Relaxed structures: LuRuB4

Films of LuRuB4 with (010) faces were cut to different thicknesses. Each has the bulk's composition, and bare surfaces. Indices refer to the conventional cell of the ordered crystal (Pbam). The in-plane lattice was held at the bulk's, and all atoms relaxed.

LuRuB4 (Pbam), relaxed in PBE:
{"group": "Pbam", "cell": {"a": 5.912, "b": 11.428, "c": 3.504}, "sites": [["B", "4h", 0.0234, 0.693, 0.5], ["B", "4h", 0.1132, 0.5475, 0.5], ["B", "4h", 0.1347, 0.97, 0.5], ["B", "4h", 0.2085, 0.814, 0.5], ["Lu", "4g", 0.1293, 0.1498, 0], ["Ru", "4g", 0.1407, 0.4071, 0]]}

The (010) surface of LuRuB4 (Pbam), 5.7 Å film, relaxed in PBE:
12
Lattice="3.5039 0 0 0 5.9118 0 0 0 17.4105" pbc="T T F"
B 1.752 4.103 6.62
B 1.752 5.839 6.642
Lu 0 2.219 6.997
Ru 0 5.096 7.59
B 1.752 0.699 8.15
B 1.752 3.738 8.379
B 1.752 2.174 9.032
B 1.752 5.213 9.26
Ru 0 0.816 9.82
Lu 0 3.693 10.413
B 1.752 0.073 10.768
B 1.752 1.809 10.791

The (010) surface of LuRuB4 (Pbam), 5.7 Å film, relaxed in r2SCAN:
12
Lattice="3.4993 0 0 0 5.8946 0 0 0 17.4105" pbc="T T F"
B 1.75 4.075 6.618
B 1.75 5.803 6.661
Lu 0 2.217 7
Ru 0 5.079 7.595
B 1.75 0.697 8.15
B 1.75 3.728 8.383
B 1.75 2.166 9.028
B 1.75 5.197 9.26
Ru 0 0.816 9.816
Lu 0 3.677 10.411
B 1.75 0.092 10.749
B 1.75 1.819 10.793

The (010) surface of LuRuB4 (Pbam), 11.4 Å film, relaxed in PBE:
24
Lattice="3.5039 0 0 0 5.9118 0 0 0 23.1246" pbc="T T F"
B 1.752 4.137 6.636
B 1.752 5.9 6.624
Lu 0 2.217 6.982
Ru 0 5.11 7.567
B 1.752 0.723 8.169
B 1.752 3.761 8.402
B 1.752 2.181 9.067
B 1.752 5.267 9.259
Ru 0 0.825 9.746
Lu 0 3.738 10.422
B 1.752 1.734 10.834
B 1.752 5.79 10.914
B 1.752 2.834 12.211
B 1.752 4.689 12.29
Lu 0 0.782 12.703
Ru 0 3.781 13.379
B 1.752 2.311 13.866
B 1.752 5.137 14.058
B 1.752 0.805 14.722
B 1.752 3.679 14.956
Ru 0 2.154 15.558
Lu 0 5.173 16.143
B 1.752 1.181 16.489
B 1.752 2.944 16.501

The (010) surface of LuRuB4 (Pbam), 11.4 Å film, relaxed in r2SCAN:
24
Lattice="3.4993 0 0 0 5.8946 0 0 0 23.1246" pbc="T T F"
B 1.75 4.111 6.642
B 1.75 5.867 6.648
Lu 0 2.22 6.991
Ru 0 5.097 7.58
B 1.75 0.723 8.177
B 1.75 3.753 8.414
B 1.75 2.176 9.071
B 1.75 5.253 9.266
Ru 0 0.827 9.753
Lu 0 3.73 10.426
B 1.75 1.73 10.836
B 1.75 5.774 10.915
B 1.75 2.827 12.21
B 1.75 4.677 12.288
Lu 0 0.783 12.699
Ru 0 3.774 13.372
B 1.75 2.306 13.858
B 1.75 5.123 14.054
B 1.75 0.806 14.71
B 1.75 3.671 14.947
Ru 0 2.15 15.544
Lu 0 5.168 16.134
B 1.75 1.164 16.482
B 1.75 2.919 16.477

The (010) surface of LuRuB4 (Pbam), 17.1 Å film, relaxed in PBE:
36
Lattice="3.5039 0 0 0 5.9118 0 0 0 28.8387" pbc="T T F"
B 1.752 4.117 6.635
B 1.752 5.878 6.629
Lu 0 2.207 6.989
Ru 0 5.093 7.565
B 1.752 0.709 8.17
B 1.752 3.746 8.403
B 1.752 2.166 9.068
B 1.752 5.253 9.261
Ru 0 0.814 9.742
Lu 0 3.722 10.419
B 1.752 1.716 10.836
B 1.752 5.781 10.915
B 1.752 2.813 12.216
B 1.752 4.678 12.293
Lu 0 0.766 12.703
Ru 0 3.785 13.352
B 1.752 2.287 13.879
B 1.752 5.115 14.076
B 1.752 0.797 14.763
B 1.752 3.625 14.959
Ru 0 2.127 15.487
Lu 0 5.146 16.136
B 1.752 1.233 16.546
B 1.752 3.099 16.623
B 1.752 0.13 17.924
B 1.752 4.195 18.002
Lu 0 2.19 18.42
Ru 0 5.098 19.096
B 1.752 0.659 19.577
B 1.752 3.745 19.77
B 1.752 2.166 20.436
B 1.752 5.203 20.669
Ru 0 0.819 21.273
Lu 0 3.705 21.849
B 1.752 0.034 22.209
B 1.752 1.795 22.203

The (010) surface of LuRuB4 (Pbam), 17.1 Å film, relaxed in r2SCAN:
36
Lattice="3.4993 0 0 0 5.8946 0 0 0 28.8387" pbc="T T F"
B 1.75 4.089 6.652
B 1.75 5.843 6.663
Lu 0 2.206 7.006
Ru 0 5.076 7.588
B 1.75 0.706 8.188
B 1.75 3.736 8.424
B 1.75 2.159 9.082
B 1.75 5.237 9.278
Ru 0 0.813 9.757
Lu 0 3.711 10.431
B 1.75 1.71 10.847
B 1.75 5.764 10.925
B 1.75 2.803 12.225
B 1.75 4.666 12.3
Lu 0 0.764 12.706
Ru 0 3.776 13.353
B 1.75 2.28 13.881
B 1.75 5.099 14.079
B 1.75 0.795 14.759
B 1.75 3.614 14.957
Ru 0 2.118 15.486
Lu 0 5.131 16.132
B 1.75 1.229 16.539
B 1.75 3.092 16.614
B 1.75 0.131 17.914
B 1.75 4.184 17.992
Lu 0 2.183 18.407
Ru 0 5.082 19.082
B 1.75 0.658 19.561
B 1.75 3.736 19.757
B 1.75 2.159 20.414
B 1.75 5.188 20.651
Ru 0 0.818 21.25
Lu 0 3.689 21.833
B 1.75 0.052 22.176
B 1.75 1.805 22.187
